Tetragonal HfIrAg2 from first principles

This crystal was modelled from HfIrRh2 (P4/mmm) by replacing Rh by Ag.

Method
r2SCAN: meta-GGA DFT (our DFT code), gave the structure
PBEsol: plane-wave DFT (our DFT code), relaxed for itself

Computing times, on virtual CPUs of a shared AMD EPYC server
Method | k-points | One run
r2SCAN (our DFT code) | 10×10×10 | 42 s on 1 CPU
PBEsol (our DFT code) | 10×10×10 | 35 s on 1 CPU
rSCAN (GPAW) | 10×10×10 | not given
HSE06 (our DFT code) | 8×8×8 | 42 s on 4 CPUs
One run is the wall time to compute the 4-atom cell from scratch, at fixed geometry with those k-points, plus any analysis of its bands, orbitals and charges, which differs between methods.

The plasma energy is the unscreened one, from the bands' slopes on the Fermi surface, which was sampled on a fine grid of its own, and not on the k-mesh. It is not the plasmon's energy, which is shifted by transitions between bands. Among metals that have been measured, Drude fits to optical data mostly come within 10% of such values for simple and noble metals. They are up to about 40% lower for transition metals and their compounds, and lower still for strongly correlated ones. The mean over directions is a root mean square. Spin-orbit coupling can matter with Hf and Ir: in tests on metals with 5d elements, it lowered the plasma energy by 5% typically and 17% at most. The product ρλ of resistivity and mean free path follows from the Fermi surface alone, which was sampled on a fine grid of its own, and not on the k-mesh. It assumes one mean free path λ for all electrons, and gives neither ρ nor λ by itself. The smaller it is, the less resistivity a thin film's or wire's surfaces add. As a guide to real films it is rough: among metals that have been measured, fits to resistivity against thickness match it for some, and are larger for most, at times tenfold. The mean over directions is a harmonic one. Spin-orbit coupling can matter with Hf and Ir: in tests on W and Pt, it raised ρλ by 10 to 25%.

Structure
data_HfIrAg2
_symmetry_space_group_name_H-M 'P4/mmm'
_symmetry_Int_Tables_number 123
_cell_length_a 3.828
_cell_length_b 3.828
_cell_length_c 4.69
_cell_angle_alpha 90
_cell_angle_beta 90
_cell_angle_gamma 90
loop_
_atom_site_label
_atom_site_fract_x
_atom_site_fract_y
_atom_site_fract_z
Ag1 0 0.5 0.5
Hf1 0 0 0
Ir1 0.5 0.5 0

Stability
At 0 K, PBEsol finds an imaginary vibration in a supercell of 192 atoms, which may only come from too few k-points, though PBEsol in the program VASP finds no imaginary vibration at the zone centre.

Properties
Method | Formation energy (eV/atom) | Volume per atom (Å³) | Drude plasma energy (mean over directions), in eV | Resistivity times mean free path, ρλ (mean over directions), in 10⁻¹⁶ Ω m²
r2SCAN | −0.177 | 17.18 | 4.80 | 10.9
PBEsol | −0.179 | 16.75 | 4.49 | 10.3

It has no band gap in r2SCAN. It has none in HSE06 either.